Computed properties of CoPdNi2In (P3m1)

CoPdNi2In was modelled from CoPdAu2In (P3m1; itself made from Au3In2 by substitution) by replacing Au by Ni.

How was it computed?
Structure relaxed by r2SCAN in our DFT code. Also run on that structure: PBEsol+SOC (VASP). Relaxed separately: PBEsol (our DFT code).

Computing times, on virtual CPUs of a shared AMD EPYC server
Method | k-points | One run
r2SCAN (our DFT code) | 10×10×7 | 2.2 min on 1 CPU
PBEsol (our DFT code) | 10×10×7 | 78 s on 1 CPU
PBEsol+SOC (VASP) | 10×10×7 | not given
SCAN (VASP) | 10×10×7 | not given
mBEEF (VASP) | 10×10×7 | not given
PBEsol+DMFT (w2dynamics) | 14×14×8 | not given
One run is the wall time to compute the 5-atom cell from scratch, at fixed geometry with those k-points, plus any analysis of its bands, orbitals and charges, which differs between methods. DMFT's k-points and times are for primitive cells, which can have fewer atoms, and one run covers its bands and all the iterations of its loop.

An atom moved by 0.9 Å as the cell relaxed, so its bonds may not be those that it was built with. r2SCAN tends to overstate a metal's moments. Bulk CoPdNi2In was computed with parallel spins. At its relaxed geometry under PBEsol, the lower of two antiparallel starts ends within 15 meV per magnetic atom, so the true order is left open.

Where are the atoms?
The crystal is trigonal (P3m1). Its primitive cell in JSON:
{"lattice_angstrom": [[3.9861, 0.0, 0.0], [-1.9931, 3.4521, 0.0], [0.0, 0.0, 5.3058]], "species": ["Co", "Pd", "In", "Ni", "Ni"], "fractional": [[0.3333, 0.6667, 0.9717], [0.6667, 0.3333, 0.6453], [0.0, 0.0, 0.3765], [0.0, 0.0, 0.8889], [0.6667, 0.3333, 0.1176]]}

What does the calculation predict?
Formation energy (eV/atom): r2SCAN gives −0.019, PBEsol gives 0.055
Spin moment per atom (μB): r2SCAN gives 0.59, PBEsol gives 0.54, PBEsol+SOC gives 0.54
Volume per atom (Å³): r2SCAN gives 14.60, PBEsol gives 14.26
Bulk modulus (GPa): PBEsol gives 152

It has no band gap in r2SCAN, and the states at the Fermi level are mainly Ni d and Co d. Dynamical mean-field theory (PBEsol+DMFT in w2dynamics; U = 7.3 eV and J = 0.88 eV on Co d; U = 8.5 eV and J = 0.93 eV on Ni d; U = 5.1 eV and J = 0.7 eV on Pd d) describes the paramagnet at 600 K. Such results depend on U and J. The paramagnet is a bad metal, in which d electrons of Co scatter too strongly to form quasiparticles, so it has no mass enhancement. It has unscreened d moments of up to 1.7 μB.

What is known of its stability?
At 0 K, r2SCAN finds no imaginary vibration at the zone centre.